Tetragonal Ni2AuGa from first principles

The starting structure is a calculated one from the Alexandria database (agm001217717).

We optimised the atoms and lattice with plane-wave r2SCAN in our DFT code, keeping the symmetry. For comparison we relaxed it with the hybrid HSE06 (our DFT code), PBEsol (our DFT code) and the machine-learned potential PET-OMat-S.

Computing times, on virtual CPUs of a shared AMD EPYC server
Method | k-points | One run
r2SCAN (our DFT code) | 11×11×11 | 47 s on 1 CPU
r2SCAN (VASP) | 11×11×11 | not given
PBEsol (our DFT code) | 11×11×11 | 26 s on 1 CPU
r2SCAN-L (VASP) | 11×11×11 | not given
r2SCAN+rVV10 (VASP) | 11×11×11 | not given
HSE06 (our DFT code) | 9×9×9 | 32 s on 4 CPUs
HSE12s (our DFT code) | 9×9×9 | 34 s on 4 CPUs
PET-OMat-S | n/a | under 1 s on 1 CPU
PBEsol+DMFT (w2dynamics) | 16×16×16 | not given
One run is the wall time to compute the 4-atom cell from scratch, at fixed geometry with those k-points, plus any analysis of its bands, orbitals and charges, which differs between methods. DMFT's k-points and times are for primitive cells, which can have fewer atoms, and one run covers its bands and all the iterations of its loop.

The properties listed below are for a state with no moment on Ni. The Fermi velocity is from interpolated bands, which at times puts it 10 to 20% too low. HSE06 tends to make a metal's bands too wide and its moments too large, so a GGA is often nearer to measurement. The density of states is a broadened average over interpolated bands, and can be 20% or more from the value at the Fermi level itself.

The crystal is tetragonal (P4/mmm). Its primitive cell in extended XYZ format, in Å:
4
Lattice="-3.8039 0 0 0 -3.8039 0 0 0 3.5722" pbc="T T T"
Ni 0 -1.902 1.786
Ni -1.902 0 1.786
Ga -1.902 -1.902 0
Au 0 0 0

Property | r2SCAN | HSE06 | PBEsol | PET-OMat-S
Formation energy (eV/atom) | −0.189 | −0.215 | −0.256 | −0.220
Volume per atom (Å³) | 12.92 | 12.96 | 12.77 | 13.33
Bulk modulus (GPa) | n/a | 177 | 191 | 159
Density of states at E_F (states/eV per atom) | 0.48 | 0.17 | 0.48 | n/a
Shear modulus (GPa) | n/a | 75 | 76 | 66
Debye temperature from elasticity (K) | n/a | 351 | 352 | 330
Highest phonon at Γ (cm⁻¹) | 238 | 238 | 243 | 229
Mean Fermi velocity (10⁵ m/s) | 2.1 | 4.6 | 2.1 | n/a

It has no band gap in r2SCAN, and the states at the Fermi level are mainly Ni d. It has none in HSE06 or HSE12s either. Dynamical mean-field theory (PBEsol+DMFT in w2dynamics; U = 8.5 eV and J = 0.93 eV on Ni d) describes the paramagnet at 600 K. Such results depend on U and J. The paramagnet is a Fermi liquid. It has a mass enhancement of 1.5 and no large unscreened d moment.

At 0 K, r2SCAN finds no imaginary vibration at the zone centre.